Relaxed structures: NbB

In NbB, every Nb atom was replaced by Ti or Hf. Each began in the structure of NbB, and the atoms and the lattice relaxed within its symmetry.

NbB (Cmcm), relaxed in LDA (VASP):
{"group": "Cmcm", "cell": {"a": 3.261, "b": 8.649, "c": 3.135}, "sites": [["B", "4c", 0, 0.4418, 0.75], ["Nb", "4c", 0, 0.1455, 0.75]]}

NbB (Cmcm), relaxed in rSCAN (VASP):
{"group": "Cmcm", "cell": {"a": 3.311, "b": 8.774, "c": 3.172}, "sites": [["B", "4c", 0, 0.4423, 0.75], ["Nb", "4c", 0, 0.1455, 0.75]]}

NbB (Cmcm), relaxed in MS-B86bl (VASP):
{"group": "Cmcm", "cell": {"a": 3.297, "b": 8.725, "c": 3.165}, "sites": [["B", "4c", 0, 0.4412, 0.75], ["Nb", "4c", 0, 0.1454, 0.75]]}

NbB (Cmcm), relaxed in HSEsol+SOC (our DFT code):
{"group": "Cmcm", "cell": {"a": 3.264, "b": 8.659, "c": 3.146}, "sites": [["B", "4c", 0, 0.441, 0.75], ["Nb", "4c", 0, 0.1454, 0.75]]}

TiB (Cmcm), relaxed in rSCAN (VASP):
{"group": "Cmcm", "cell": {"a": 3.279, "b": 8.458, "c": 3.044}, "sites": [["B", "4c", 0, 0.4416, 0.75], ["Ti", "4c", 0, 0.1441, 0.75]]}

TiB (Cmcm), relaxed in MS-B86bl (VASP):
{"group": "Cmcm", "cell": {"a": 3.293, "b": 8.488, "c": 3.055}, "sites": [["B", "4c", 0, 0.4412, 0.75], ["Ti", "4c", 0, 0.1442, 0.75]]}

TiB (Cmcm), relaxed in HSE06 (our DFT code):
{"group": "Cmcm", "cell": {"a": 3.263, "b": 8.426, "c": 3.038}, "sites": [["B", "4c", 0, 0.4407, 0.75], ["Ti", "4c", 0, 0.1436, 0.75]]}

TiB (Cmcm), relaxed in HSEsol+SOC (our DFT code):
{"group": "Cmcm", "cell": {"a": 3.242, "b": 8.378, "c": 3.023}, "sites": [["B", "4c", 0, 0.4404, 0.75], ["Ti", "4c", 0, 0.1437, 0.75]]}

HfB (Cmcm), relaxed in rSCAN (VASP):
{"group": "Cmcm", "cell": {"a": 3.502, "b": 9.112, "c": 3.216}, "sites": [["B", "4c", 0, 0.4436, 0.75], ["Hf", "4c", 0, 0.1424, 0.75]]}

HfB (Cmcm), relaxed in MS-B86bl (VASP):
{"group": "Cmcm", "cell": {"a": 3.509, "b": 9.107, "c": 3.218}, "sites": [["B", "4c", 0, 0.4434, 0.75], ["Hf", "4c", 0, 0.1424, 0.75]]}

HfB (Cmcm), relaxed in HSE06 (our DFT code):
{"group": "Cmcm", "cell": {"a": 3.508, "b": 9.147, "c": 3.226}, "sites": [["B", "4c", 0, 0.4438, 0.75], ["Hf", "4c", 0, 0.1423, 0.75]]}

HfB (Cmcm), relaxed in HSEsol+SOC (our DFT code):
{"group": "Cmcm", "cell": {"a": 3.484, "b": 9.077, "c": 3.207}, "sites": [["B", "4c", 0, 0.4434, 0.75], ["Hf", "4c", 0, 0.1424, 0.75]]}

HfB (Cmcm), held on the lattice of NbB, relaxed in r2SCAN (our DFT code):
{"group": "Cmcm", "cell": {"a": 3.298, "b": 8.746, "c": 3.167}, "sites": [["B", "4c", 0, 0.4421, 0.75], ["Hf", "4c", 0, 0.1443, 0.75]]}

HfB (Cmcm), held on the lattice of NbB, relaxed in PBEsol (our DFT code):
{"group": "Cmcm", "cell": {"a": 3.277, "b": 8.69, "c": 3.152}, "sites": [["B", "4c", 0, 0.4426, 0.75], ["Hf", "4c", 0, 0.1447, 0.75]]}

HfB (Cmcm), held on the lattice of NbB, relaxed in LDA (VASP):
{"group": "Cmcm", "cell": {"a": 3.261, "b": 8.649, "c": 3.135}, "sites": [["B", "4c", 0, 0.4434, 0.75], ["Hf", "4c", 0, 0.1451, 0.75]]}

HfB (Cmcm), held on the lattice of NbB, relaxed in rSCAN (VASP):
{"group": "Cmcm", "cell": {"a": 3.311, "b": 8.774, "c": 3.172}, "sites": [["B", "4c", 0, 0.4421, 0.75], ["Hf", "4c", 0, 0.1441, 0.75]]}

HfB (Cmcm), held on the lattice of NbB, relaxed in MS-B86bl (VASP):
{"group": "Cmcm", "cell": {"a": 3.297, "b": 8.725, "c": 3.165}, "sites": [["B", "4c", 0, 0.4421, 0.75], ["Hf", "4c", 0, 0.1444, 0.75]]}

HfB (Cmcm), held on the lattice of NbB, relaxed in HSE06 (our DFT code):
{"group": "Cmcm", "cell": {"a": 3.279, "b": 8.702, "c": 3.158}, "sites": [["B", "4c", 0, 0.4417, 0.75], ["Hf", "4c", 0, 0.1441, 0.75]]}

HfB (Cmcm), held on the lattice of NbB, relaxed in HSEsol+SOC (our DFT code):
{"group": "Cmcm", "cell": {"a": 3.264, "b": 8.66, "c": 3.146}, "sites": [["B", "4c", 0, 0.4417, 0.75], ["Hf", "4c", 0, 0.1442, 0.75]]}
